Relaxed structures: PbHgTe2

Biaxial strain was applied to PbHgTe2 in the (010) plane. Positive strain is tensile. Indices refer to the conventional cell of the ordered crystal (C2/m). On the cubic axes of the simpler crystal in which Hg and Pb aren't told apart, (010) is of the type {110}. The atoms and the rest of the lattice relaxed, so that the only stress is the imposed one.

PbHgTe2 (C2/m), -0.8% biaxial strain in the (010) plane, relaxed in r2SCAN (VASP):
{"group": "C2/m", "cell": {"a": 7.601, "b": 13.74, "c": 7.611, "beta": 107.98}, "sites": [["Hg", "2a", 0, 0, 0], ["Hg", "4h", 0, 0.1834, 0.5], ["Pb", "2d", 0, 0.5, 0.5], ["Pb", "4g", 0, 0.3423, 0], ["Te", "4i", 0.2306, 0, 0.7494], ["Te", "8j", 0.2374, 0.1662, 0.2568]]}

PbHgTe2 (C2/m), -0.8% biaxial strain in the (010) plane, relaxed in PBEsol (VASP):
{"group": "C2/m", "cell": {"a": 7.524, "b": 13.415, "c": 7.531, "beta": 109.11}, "sites": [["Hg", "2a", 0, 0, 0], ["Hg", "4h", 0, 0.1789, 0.5], ["Pb", "2d", 0, 0.5, 0.5], ["Pb", "4g", 0, 0.3426, 0], ["Te", "4i", 0.2248, 0, 0.7402], ["Te", "8j", 0.2383, 0.1669, 0.2531]]}

PbHgTe2 (C2/m), -1.6% biaxial strain in the (010) plane, relaxed in r2SCAN (VASP):
{"group": "C2/m", "cell": {"a": 7.539, "b": 13.927, "c": 7.55, "beta": 107.98}, "sites": [["Hg", "2a", 0, 0, 0], ["Hg", "4h", 0, 0.1859, 0.5], ["Pb", "2d", 0, 0.5, 0.5], ["Pb", "4g", 0, 0.3432, 0], ["Te", "4i", 0.2319, 0, 0.7513], ["Te", "8j", 0.2357, 0.1656, 0.2572]]}

PbHgTe2 (C2/m), -1.6% biaxial strain in the (010) plane, relaxed in PBEsol (VASP):
{"group": "C2/m", "cell": {"a": 7.463, "b": 13.563, "c": 7.47, "beta": 109.11}, "sites": [["Hg", "2a", 0, 0, 0], ["Hg", "4h", 0, 0.1795, 0.5], ["Pb", "2d", 0, 0.5, 0.5], ["Pb", "4g", 0, 0.3427, 0], ["Te", "4i", 0.2253, 0, 0.7416], ["Te", "8j", 0.2373, 0.1667, 0.2535]]}

PbHgTe2 (C2/m), -2.4% biaxial strain in the (010) plane, relaxed in r2SCAN (VASP):
{"group": "C2/m", "cell": {"a": 7.478, "b": 14.128, "c": 7.488, "beta": 107.98}, "sites": [["Hg", "2a", 0, 0, 0], ["Hg", "4h", 0, 0.189, 0.5], ["Pb", "2d", 0, 0.5, 0.5], ["Pb", "4g", 0, 0.3442, 0], ["Te", "4i", 0.233, 0, 0.7531], ["Te", "8j", 0.2339, 0.1649, 0.2574]]}

PbHgTe2 (C2/m), -2.4% biaxial strain in the (010) plane, relaxed in PBEsol (VASP):
{"group": "C2/m", "cell": {"a": 7.403, "b": 13.718, "c": 7.409, "beta": 109.11}, "sites": [["Hg", "2a", 0, 0, 0], ["Hg", "4h", 0, 0.1803, 0.5], ["Pb", "2d", 0, 0.5, 0.5], ["Pb", "4g", 0, 0.3431, 0], ["Te", "4i", 0.2256, 0, 0.7426], ["Te", "8j", 0.2362, 0.1664, 0.2536]]}

PbHgTe2 (C2/m), -2.4% biaxial strain in the (010) plane, other dimensions held, relaxed in r2SCAN (VASP):
{"group": "C2/m", "cell": {"a": 7.478, "b": 13.57, "c": 7.488, "beta": 107.98}, "sites": [["Hg", "2a", 0, 0, 0], ["Hg", "4h", 0, 0.18, 0.5], ["Pb", "2d", 0, 0.5, 0.5], ["Pb", "4g", 0, 0.3417, 0], ["Te", "4i", 0.229, 0, 0.7466], ["Te", "8j", 0.2375, 0.1664, 0.2556]]}

PbHgTe2 (C2/m), -2.4% biaxial strain in the (010) plane, other dimensions held, relaxed in PBEsol (VASP):
{"group": "C2/m", "cell": {"a": 7.403, "b": 13.278, "c": 7.409, "beta": 109.11}, "sites": [["Hg", "2a", 0, 0, 0], ["Hg", "4h", 0, 0.1788, 0.5], ["Pb", "2d", 0, 0.5, 0.5], ["Pb", "4g", 0, 0.3431, 0], ["Te", "4i", 0.2237, 0, 0.7386], ["Te", "8j", 0.2376, 0.1668, 0.2521]]}
